Relaxed structures: SnGe5Si2

The amount of Sb in SnGe5Si2 was varied, by putting it in place of one Si atom (next to 1 Si and 3 Sn) in cells of 32 and 16 atoms. In each cell the atoms and the lattice relaxed.

SnGe5Si2 (R3m), relaxed in PBE (VASP):
{"group": "R3m", "cell": {"a": 4.102, "c": 40.184}, "sites": [["Ge", "3a", 0, 0, 0.1867], ["Ge", "3a", 0, 0, 0.2489], ["Ge", "3a", 0, 0, 0.6851], ["Ge", "3a", 0, 0, 0.9359], ["Ge", "3a", 0, 0, 0.998], ["Si", "3a", 0, 0, 0.4425], ["Si", "3a", 0, 0, 0.5011], ["Sn", "3a", 0, 0, 0.7517]]}

Sb substituting for Si (next to 1 Si and 3 Sn) in SnGe5Si2 (R3m), 12.5% Sb, relaxed in PBE (VASP):
{"group": "R3m", "cell": {"a": 8.27, "c": 40.53}, "sites": [["Ge", "3a", 0, 0, 0.2508], ["Ge", "3a", 0, 0, 0.3129], ["Ge", "3a", 0, 0, 0.5031], ["Ge", "3a", 0, 0, 0.5643], ["Ge", "3a", 0, 0, 0.8154], ["Ge", "9b", 0.0007, 0.5003, 0.2505], ["Ge", "9b", 0.0014, 0.5007, 0.5024], ["Ge", "9b", 0.0043, 0.5021, 0.3123], ["Ge", "9b", 0.1667, 0.3335, 0.8976], ["Ge", "9b", 0.1672, 0.3343, 0.15], ["Sb", "3a", 0, 0, 0.0573], ["Si", "3a", 0, 0, 0.9934], ["Si", "9b", 0.0012, 0.5006, 0.9982], ["Si", "9b", 0.1688, 0.3375, 0.3899], ["Sn", "3a", 0, 0, 0.7488], ["Sn", "9b", 0.1794, 0.3588, 0.0838]]}

Sb substituting for Si (next to 1 Si and 3 Sn) in SnGe5Si2 (R3m), 25% Sb, relaxed in PBE (VASP):
16
Lattice="2.0632 3.5736 0 -2.0632 3.5736 0 0 2.3824 27.6614" pbc="T T T"
Ge 0 7.147 2.426
Ge 0 4.765 3.229
Ge 0 4.765 5.742
Si 0 2.382 6.461
Sb 0 2.382 9.137
Sn 0 7.147 10.673
Ge 0 7.147 13.434
Ge 0 4.765 14.225
Ge 0 4.765 16.732
Ge 0 2.382 17.535
Ge 0 2.382 20.043
Si 0 7.147 20.788
Si 0 7.147 23.145
Sn 0 4.765 24.097
Ge 0 4.765 26.783
Ge 0 2.382 27.586
